Relaxed structures: Mo2CSi

Films of Mo2CSi with (100) faces were cut to different thicknesses. Each has the bulk's composition, and bare surfaces. Indices refer to the conventional cell of the ordered crystal (Pmn21). The in-plane lattice was held at the bulk's, and all atoms relaxed.

Mo2CSi (Pmn21), relaxed in PBEsol (Quantum ESPRESSO):
{"group": "Pmn2_1", "cell": {"a": 2.98, "b": 6.566, "c": 5.152}, "sites": [["C", "2a", 0, 0.6698, 0.7532], ["Mo", "2a", 0, 0.1182, 0.3245], ["Mo", "2a", 0, 0.5208, 0.0998], ["Si", "2a", 0, 0.1992, 0.8224]]}

The (100) surface of Mo2CSi (Pmn21), 4.5 Å film, relaxed in r2SCAN (VASP):
12
Lattice="6.5906 0 0 0 5.2053 0 0 0 15.9803" pbc="T T F"
Si 5.33 1.638 6.348
Mo 5.768 4.264 6.545
C 2.18 1.336 6.602
Mo 3.129 3.073 6.741
Mo 3.46 0.615 7.99
Mo 0.8 1.73 7.99
C 4.531 3.962 7.99
Si 1.178 4.301 7.99
Mo 3.129 3.073 9.24
C 2.18 1.336 9.379
Mo 5.768 4.264 9.435
Si 5.33 1.638 9.632

The (100) surface of Mo2CSi (Pmn21), 4.5 Å film, relaxed in PBEsol (Quantum ESPRESSO):
12
Lattice="6.5661 0 0 0 5.1526 0 0 0 15.9803" pbc="T T F"
Si 5.298 1.641 6.406
C 2.173 1.313 6.6
Mo 5.757 4.238 6.587
Mo 3.108 3.041 6.722
Mo 3.455 0.589 7.99
Mo 0.805 1.713 7.99
C 4.489 3.869 7.99
Si 1.208 4.277 7.99
Mo 3.108 3.041 9.259
C 2.173 1.313 9.381
Mo 5.757 4.238 9.393
Si 5.298 1.641 9.575

The (100) surface of Mo2CSi (Pmn21), 6.0 Å film, relaxed in r2SCAN (VASP):
16
Lattice="6.5906 0 0 0 5.2053 0 0 0 17.4705" pbc="T T F"
Si 5.269 1.562 6.359
C 2.228 1.387 6.543
Mo 5.713 4.191 6.635
Mo 3.147 3.099 6.667
Mo 0.763 1.713 7.824
Si 1.257 4.318 7.811
Mo 3.44 0.569 7.981
C 4.487 3.982 8.071
C 2.103 1.379 9.4
Mo 3.15 3.172 9.49
Mo 5.828 4.316 9.646
Si 5.333 1.715 9.66
Mo 3.443 0.497 10.803
Mo 0.878 1.588 10.836
C 4.362 3.99 10.927
Si 1.322 4.164 11.112

The (100) surface of Mo2CSi (Pmn21), 6.0 Å film, relaxed in PBEsol (Quantum ESPRESSO):
16
Lattice="6.5661 0 0 0 5.1526 0 0 0 17.4705" pbc="T T F"
Si 5.252 1.569 6.391
C 2.225 1.356 6.554
Mo 3.14 3.07 6.667
Mo 5.712 4.165 6.665
Mo 0.769 1.704 7.845
Si 1.267 4.285 7.852
Mo 3.441 0.556 7.987
C 4.46 3.906 8.076
C 2.106 1.33 9.394
Mo 3.126 3.132 9.484
Si 5.299 1.709 9.619
Mo 5.797 4.28 9.626
Mo 3.426 0.494 10.804
Mo 0.854 1.589 10.806
C 4.341 3.932 10.916
Si 1.315 4.145 11.079

The (100) surface of Mo2CSi (Pmn21), 7.5 Å film, relaxed in r2SCAN (VASP):
20
Lattice="6.5906 0 0 0 5.2053 0 0 0 18.9607" pbc="T T F"
Si 5.295 1.587 6.394
C 2.211 1.357 6.542
Mo 3.128 3.057 6.621
Mo 5.745 4.211 6.626
Si 1.29 4.309 7.839
Mo 0.807 1.706 7.938
Mo 3.437 0.577 8.007
C 4.436 3.955 8.002
C 2.14 1.368 9.48
Si 5.308 1.711 9.48
Mo 3.142 3.155 9.48
Mo 5.861 4.3 9.48
Mo 3.437 0.577 10.953
Mo 0.807 1.706 11.023
C 4.436 3.955 10.958
Si 1.29 4.309 11.122
Mo 3.128 3.057 12.339
Mo 5.745 4.211 12.334
C 2.211 1.357 12.418
Si 5.295 1.587 12.567

The (100) surface of Mo2CSi (Pmn21), 7.5 Å film, relaxed in PBEsol (Quantum ESPRESSO):
20
Lattice="6.5661 0 0 0 5.1526 0 0 0 18.9607" pbc="T T F"
Si 5.269 1.593 6.419
C 2.203 1.319 6.565
Mo 3.123 3.03 6.634
Mo 5.727 4.194 6.663
Si 1.297 4.277 7.871
Mo 3.434 0.566 8.022
Mo 0.805 1.697 7.951
C 4.41 3.876 8.022
C 2.124 1.326 9.48
Si 5.287 1.711 9.48
Mo 3.116 3.118 9.48
Mo 5.826 4.272 9.48
Mo 3.434 0.566 10.939
C 4.41 3.876 10.939
Mo 0.805 1.697 11.009
Si 1.297 4.277 11.09
Mo 3.123 3.03 12.327
Mo 5.727 4.194 12.298
C 2.203 1.319 12.395
Si 5.269 1.593 12.541

The (100) surface of Mo2CSi (Pmn21), 8.9 Å film, relaxed in r2SCAN (VASP):
24
Lattice="6.5906 0 0 0 5.2053 0 0 0 20.4508" pbc="T T F"
Si 5.309 1.563 6.364
C 2.238 1.376 6.516
Mo 3.146 3.072 6.61
Mo 5.737 4.162 6.609
Mo 0.8 1.697 7.874
Si 1.274 4.298 7.852
Mo 3.438 0.57 7.973
C 4.462 3.968 8.017
C 2.17 1.363 9.431
Si 5.274 1.698 9.514
Mo 3.161 3.15 9.462
Mo 5.812 4.315 9.557
Mo 0.779 1.713 10.894
Si 1.316 4.3 10.937
Mo 3.43 0.547 10.989
C 4.42 3.965 11.02
C 2.129 1.366 12.434
Mo 3.152 3.173 12.478
Si 5.316 1.695 12.598
Mo 5.79 4.3 12.577
Mo 3.445 0.469 13.841
Mo 0.854 1.56 13.842
C 4.353 3.978 13.935
Si 1.282 4.166 14.087

The (100) surface of Mo2CSi (Pmn21), 8.9 Å film, relaxed in PBEsol (Quantum ESPRESSO):
24
Lattice="6.5661 0 0 0 5.1526 0 0 0 20.4508" pbc="T T F"
Si 5.292 1.577 6.422
C 2.237 1.347 6.539
Mo 3.148 3.041 6.615
Mo 5.736 4.169 6.664
Mo 0.818 1.694 7.908
Si 1.299 4.265 7.883
Mo 3.436 0.554 8
C 4.435 3.878 8.04
C 2.154 1.323 9.447
Si 5.263 1.69 9.471
Mo 3.135 3.12 9.479
Mo 5.8 4.258 9.548
Mo 0.766 1.682 10.903
Mo 3.431 0.543 10.972
C 4.413 3.9 11.004
Si 1.304 4.267 10.98
C 2.132 1.301 12.411
Mo 3.13 3.13 12.451
Mo 5.749 4.27 12.543
Si 5.267 1.689 12.568
Mo 3.418 0.465 13.836
Mo 0.83 1.592 13.787
C 4.329 3.923 13.912
Si 1.274 4.153 14.029
